Tetragonal Li4SrN2 from first principles

The starting structure is Materials Project mp-15845.

We optimised the atoms and lattice with plane-wave PBEsol in Quantum ESPRESSO, keeping the symmetry. For comparison we relaxed it with the machine-learned potential MACE-MPA-0+D3(BJ).

Computing times, on virtual CPUs of a shared server
Method | k-points | One run
PBEsol (Quantum ESPRESSO) | 7×7×7 | 1.7 min on 4 CPUs
MACE-MPA-0+D3(BJ) | n/a | under 1 s on 1 CPU
One run is the wall time to compute the 14-atom cell from scratch, at fixed geometry with those k-points, plus any analysis of its bands, orbitals and charges, which differs between methods.

The crystal is tetragonal (I41/amd). Its primitive cell in POSCAR format:
Li4SrN2
1.0
2.6747 -2.6747 -0.0008
2.6747 2.6747 -0.0008
-2.6707 0 13.3392
Li N Sr
8 4 2
Direct
0.2287 0.9787 0.9574
0.9787 0.2287 0.4574
0.5531 0.3031 0.6063
0.3031 0.5531 0.1063
0.4469 0.6969 0.3937
0.7713 0.0213 0.0426
0.0213 0.7713 0.5426
0.6969 0.4469 0.8937
0.6929 0.9429 0.8859
0.9429 0.6929 0.3859
0.3071 0.0571 0.1141
0.0571 0.3071 0.6141
0.125 0.875 0.75
0.875 0.125 0.25

Method | Band gap (eV) | Formation energy (eV/atom) | Volume per atom (Å³) | Bulk modulus (GPa)
PBEsol | 1.00 | −0.512 | 13.63 | n/a
MACE-MPA-0+D3(BJ) | n/a | −0.582 | 13.20 | 61

In PBEsol the gap is indirect; the valence edge is mainly N p; the conduction edge is mainly Li s and N s.

The measured lattice constant a is 3.822 Å (quoted by Hirschberger et al., 2021), while PBEsol gives 3.783 Å. The measured lattice constant c is 27.042 Å (quoted by Hirschberger et al., 2021), while PBEsol gives 26.677 Å. The measured volume per atom is 14.11 Å³ (quoted by Hirschberger et al., 2021), while PBEsol gives 13.63 Å³.

At 0 K, MACE-MPA-0+D3(BJ) finds no imaginary vibration in a supercell of 56 atoms.